Relaxed structures: BaAlSiH

In strained BaAlSiH, one Al atom in 9 was replaced by Ti or Sn. All runs used one cell of 36 atoms, in which the atoms and the lattice normal to the strained plane relaxed.

BaAlSiH (P3m1), under +0.5% of biaxial strain in the (0001) plane (on the ordered crystal's own axes), relaxed in PBE (GPAW):
{"group": "P3m1", "cell": {"a": 4.35, "c": 5.21}, "sites": [["Al", "1b", "1/3", "2/3", 0.5337], ["Ba", "1a", 0, 0, 0.9975], ["H", "1b", "1/3", "2/3", 0.8688], ["Si", "1c", "2/3", "1/3", 0.4571]]}

Ti substituting for Al in BaAlSiH (P3m1), under +0.5% of biaxial strain in the (0001) plane (on the ordered crystal's own axes), 1 in 9, relaxed in PBE (GPAW):
{"group": "R3m", "cell": {"a": 13.051, "c": 15.67}, "sites": [["Al", "3a", 0, 0, 0.3995], ["Al", "3a", 0, 0, 0.7336], ["Al", "18c", 0.0009, 0.3351, 0.066], ["Ba", "9b", 0.1102, 0.5551, 0.554], ["Ba", "9b", 0.1108, 0.2216, 0.5568], ["Ba", "9b", 0.111, 0.5555, 0.8918], ["H", "3a", 0, 0, 0.1773], ["H", "3a", 0, 0, 0.5108], ["H", "3a", 0, 0, 0.846], ["H", "18c", 0.001, 0.3335, 0.8435], ["Si", "9b", 0.2213, 0.1107, 0.0456], ["Si", "9b", 0.2218, 0.1109, 0.7066], ["Si", "9b", 0.2221, 0.1111, 0.3738], ["Ti", "3a", 0, 0, 0.0617]]}

Sn substituting for Al in BaAlSiH (P3m1), under +0.5% of biaxial strain in the (0001) plane (on the ordered crystal's own axes), 1 in 9, relaxed in PBE (GPAW):
{"group": "R3m", "cell": {"a": 13.051, "c": 15.756}, "sites": [["Al", "3a", 0, 0, 0.3987], ["Al", "3a", 0, 0, 0.7342], ["Al", "18c", 0.0017, 0.3367, 0.0679], ["Ba", "9b", 0.1089, 0.5544, 0.8921], ["Ba", "9b", 0.1098, 0.2197, 0.5568], ["Ba", "9b", 0.1104, 0.5552, 0.5554], ["H", "3a", 0, 0, 0.1825], ["H", "3a", 0, 0, 0.5088], ["H", "3a", 0, 0, 0.8447], ["H", "18c", 0.0006, 0.3326, 0.5114], ["Si", "9b", 0.2166, 0.4331, 0.7058], ["Si", "9b", 0.2218, 0.1109, 0.7066], ["Si", "9b", 0.2221, 0.111, 0.3723], ["Sn", "3a", 0, 0, 0.0598]]}
